Relaxed structures: AlGa3Sb4

In AlGa3Sb4, one Al atom in 4 was replaced by Zn, In or Sn. All runs used one cell of 32 atoms, in which the atoms and the lattice relaxed.

Zn substituting for Al in AlGa3Sb4 (P-43m), 1 in 4, relaxed in PBE (VASP):
{"group": "I-43m", "cell": {"a": 12.409}, "sites": [["Al", "6b", 0, 0, 0.5], ["Ga", "24g", 0.002, 0.2493, 0.7507], ["Sb", "8c", 0.1231, 0.1231, 0.8769], ["Sb", "24g", 0.1248, 0.1248, 0.374], ["Zn", "2a", 0, 0, 0]]}

In substituting for Al in AlGa3Sb4 (P-43m), 1 in 4, relaxed in PBE (VASP):
{"group": "I-43m", "cell": {"a": 12.502}, "sites": [["Al", "6b", 0, 0, 0.5], ["Ga", "24g", 0.0003, 0.2517, 0.7483], ["In", "2a", 0, 0, 0], ["Sb", "8c", 0.1307, 0.1307, 0.8693], ["Sb", "24g", 0.1242, 0.1242, 0.3745]]}

Sn substituting for Al in AlGa3Sb4 (P-43m), 1 in 4, relaxed in PBE (VASP):
{"group": "I-43m", "cell": {"a": 12.536}, "sites": [["Al", "6b", 0, 0, 0.5], ["Ga", "24g", 0.0022, 0.2521, 0.2521], ["Sb", "8c", 0.1316, 0.1316, 0.8684], ["Sb", "24g", 0.1245, 0.1245, 0.3755], ["Sn", "2a", 0, 0, 0]]}
